Relaxed structures: Ga5PAs4

In Ga5PAs4, every Ga atom was replaced by Al or In. Each began in the structure of Ga5PAs4, and the atoms and the lattice relaxed within its symmetry.

Ga5PAs4 (Cm), relaxed in TPSS (VASP):
{"group": "Cm", "cell": {"a": 13.284, "b": 4.01, "c": 9.807, "beta": 119.55}, "sites": [["As", "2a", 0.0013, 0, 0.7519], ["As", "2a", 0.0983, 0.5, 0.1481], ["As", "2a", 0.202, 0, 0.5547], ["As", "2a", 0.3991, 0, 0.3454], ["Ga", "2a", 0.1018, 0.5, 0.4018], ["Ga", "2a", 0.2044, 0, 0.8087], ["Ga", "2a", 0.2986, 0.5, 0.1923], ["Ga", "2a", 0.4014, 0, 0.5984], ["Ga", "2a", 0.4938, 0.5, 0.9991], ["P", "2a", 0.2992, 0.5, 0.9497]]}

Al5PAs4 (Cm), relaxed in r2SCAN (VASP):
{"group": "Cm", "cell": {"a": 13.212, "b": 3.986, "c": 9.758, "beta": 119.52}, "sites": [["Al", "2a", 0.101, 0.5, 0.4014], ["Al", "2a", 0.2044, 0, 0.8078], ["Al", "2a", 0.2988, 0.5, 0.1927], ["Al", "2a", 0.4011, 0, 0.5991], ["Al", "2a", 0.4948, 0.5, 0.999], ["As", "2a", 0.0016, 0, 0.7518], ["As", "2a", 0.0986, 0.5, 0.1485], ["As", "2a", 0.2016, 0, 0.5541], ["As", "2a", 0.3988, 0, 0.3461], ["P", "2a", 0.2994, 0.5, 0.9495]]}

Al5PAs4 (Cm), relaxed in TPSS (VASP):
{"group": "Cm", "cell": {"a": 13.278, "b": 4.007, "c": 9.807, "beta": 119.52}, "sites": [["Al", "2a", 0.0056, 0, 0.001], ["Al", "2a", 0.0988, 0.5, 0.401], ["Al", "2a", 0.2013, 0, 0.8078], ["Al", "2a", 0.2953, 0.5, 0.1917], ["Al", "2a", 0.3989, 0, 0.5984], ["As", "2a", 0.1013, 0.5, 0.6543], ["As", "2a", 0.2983, 0.5, 0.4456], ["As", "2a", 0.4015, 0, 0.8516], ["As", "2a", 0.4983, 0.5, 0.248], ["P", "2a", 0.2006, 0, 0.0506]]}

In5PAs4 (Cm), relaxed in r2SCAN (VASP):
{"group": "Cm", "cell": {"a": 14.228, "b": 4.293, "c": 10.507, "beta": 119.55}, "sites": [["As", "2a", 0.0015, 0, 0.7518], ["As", "2a", 0.0986, 0.5, 0.1486], ["As", "2a", 0.2016, 0, 0.554], ["As", "2a", 0.3989, 0, 0.3462], ["In", "2a", 0.1011, 0.5, 0.4015], ["In", "2a", 0.2041, 0, 0.8074], ["In", "2a", 0.2987, 0.5, 0.1931], ["In", "2a", 0.4012, 0, 0.599], ["In", "2a", 0.4949, 0.5, 0.9991], ["P", "2a", 0.2993, 0.5, 0.9493]]}

In5PAs4 (Cm), relaxed in PBEsol (VASP):
{"group": "Cm", "cell": {"a": 14.185, "b": 4.281, "c": 10.474, "beta": 119.57}, "sites": [["As", "2a", 0.0016, 0, 0.752], ["As", "2a", 0.0987, 0.5, 0.1486], ["As", "2a", 0.2017, 0, 0.5542], ["As", "2a", 0.3989, 0, 0.346], ["In", "2a", 0.1012, 0.5, 0.4016], ["In", "2a", 0.2043, 0, 0.8077], ["In", "2a", 0.2987, 0.5, 0.1928], ["In", "2a", 0.4012, 0, 0.599], ["In", "2a", 0.4947, 0.5, 0.9991], ["P", "2a", 0.2992, 0.5, 0.9491]]}

In5PAs4 (Cm), relaxed in TPSS (VASP):
{"group": "Cm", "cell": {"a": 14.354, "b": 4.331, "c": 10.6, "beta": 119.56}, "sites": [["As", "2a", 0.0015, 0, 0.7519], ["As", "2a", 0.0987, 0.5, 0.1486], ["As", "2a", 0.2017, 0, 0.5541], ["As", "2a", 0.3989, 0, 0.3461], ["In", "2a", 0.1011, 0.5, 0.4015], ["In", "2a", 0.2041, 0, 0.8073], ["In", "2a", 0.2987, 0.5, 0.193], ["In", "2a", 0.4012, 0, 0.599], ["In", "2a", 0.4949, 0.5, 0.9991], ["P", "2a", 0.2992, 0.5, 0.9492]]}

Al5PAs4 (Cm), held on the lattice of Ga5PAs4, relaxed in r2SCAN (VASP):
{"group": "Cm", "cell": {"a": 13.177, "b": 3.979, "c": 9.733, "beta": 119.43}, "sites": [["Al", "2a", 0.101, 0.5, 0.4015], ["Al", "2a", 0.2045, 0, 0.8078], ["Al", "2a", 0.2988, 0.5, 0.1928], ["Al", "2a", 0.4011, 0, 0.5992], ["Al", "2a", 0.4948, 0.5, 0.999], ["As", "2a", 0.0015, 0, 0.7518], ["As", "2a", 0.0985, 0.5, 0.1484], ["As", "2a", 0.2015, 0, 0.554], ["As", "2a", 0.3988, 0, 0.346], ["P", "2a", 0.2994, 0.5, 0.9494]]}

Al5PAs4 (Cm), held on the lattice of Ga5PAs4, relaxed in PBEsol (VASP):
{"group": "Cm", "cell": {"a": 13.165, "b": 3.975, "c": 9.722, "beta": 119.55}, "sites": [["Al", "2a", 0.1012, 0.5, 0.4016], ["Al", "2a", 0.2047, 0, 0.8083], ["Al", "2a", 0.2987, 0.5, 0.1923], ["Al", "2a", 0.4012, 0, 0.599], ["Al", "2a", 0.4945, 0.5, 0.999], ["As", "2a", 0.0017, 0, 0.752], ["As", "2a", 0.0985, 0.5, 0.1484], ["As", "2a", 0.2017, 0, 0.5545], ["As", "2a", 0.3987, 0, 0.3457], ["P", "2a", 0.2992, 0.5, 0.9492]]}

Al5PAs4 (Cm), held on the lattice of Ga5PAs4, relaxed in TPSS (VASP):
{"group": "Cm", "cell": {"a": 13.282, "b": 4.01, "c": 9.806, "beta": 119.56}, "sites": [["Al", "2a", 0.1011, 0.5, 0.4016], ["Al", "2a", 0.2047, 0, 0.8083], ["Al", "2a", 0.2987, 0.5, 0.1923], ["Al", "2a", 0.4012, 0, 0.5991], ["Al", "2a", 0.4944, 0.5, 0.999], ["As", "2a", 0.0017, 0, 0.7519], ["As", "2a", 0.0985, 0.5, 0.1484], ["As", "2a", 0.2017, 0, 0.5544], ["As", "2a", 0.3987, 0, 0.3457], ["P", "2a", 0.2993, 0.5, 0.9494]]}
